HfZrAg (P4/mmm)

This crystal was modelled from HfZrAg (P4/mmm) by rearranging the Zr and Hf atoms into a pattern of space group P4/nmm, then relaxing it anew from a structure of space group P4/mmm.

Structure relaxed by r2SCAN in the program VASP. Also run on that structure: RPA@r2SCAN (VASP). Relaxed separately: PBEsol (VASP).

Computing times, on virtual CPUs of a shared AMD EPYC server
Method | k-points | One run
r2SCAN (VASP) | 12×12×3 | 5.6 min on 1 CPU
PBEsol (VASP) | 12×12×3 | 2.7 min on 1 CPU
RPA@r2SCAN (VASP) | n/a | 3.8 h on 16 CPUs
One run is the wall time to compute the 6-atom cell from scratch, at fixed geometry with those k-points, plus any analysis of its bands, orbitals and charges, which differs between methods. The RPA's time for a cell covers about twenty starts of its program, on the primitive cell and several k-meshes, which count as one run.

The RPA's numerical error is about 5 meV per atom in a crystal with a clear gap and 15 in one without, or at times three times that, so it doesn't resolve smaller differences. The density of states is a broadened average over interpolated bands, and can be 20% or more from the value at the Fermi level itself.

data_HfZrAg
_symmetry_space_group_name_H-M 'P4/mmm'
_symmetry_Int_Tables_number 123
_cell_length_a 3.231
_cell_length_b 3.231
_cell_length_c 11.965
_cell_angle_alpha 90
_cell_angle_beta 90
_cell_angle_gamma 90
loop_
_atom_site_label
_atom_site_fract_x
_atom_site_fract_y
_atom_site_fract_z
Zr1 0.5 0.5 0.1667
Ag1 0 0 0
Ag2 0.5 0.5 0.5
Hf1 0 0 0.339

Formation energy (eV/atom): r2SCAN gives −0.112, PBEsol gives −0.130, RPA@r2SCAN gives −0.100
Volume per atom (Å³): r2SCAN gives 20.82, PBEsol gives 20.21
Bulk modulus (GPa): r2SCAN gives 115, PBEsol gives 119
Density of states at E_F (states/eV per atom): r2SCAN gives 0.44, PBEsol gives 0.52
Shear modulus (GPa): r2SCAN gives 49, PBEsol gives 49
Debye temperature from elasticity (K): r2SCAN gives 269, PBEsol gives 266

It has no band gap in r2SCAN.

At 0 K, PBEsol finds no imaginary vibration at the zone centre. In r2SCAN another structure, of space group I4mm, lies 3 meV/atom lower. In RPA@r2SCAN (VASP), at the r2SCAN geometry, another structure, of space group I4mm, lies 2 meV/atom lower. Between two structures, the frozen 4f shell of Hf can add up to 5 meV per atom for each 1% by which their volumes differ.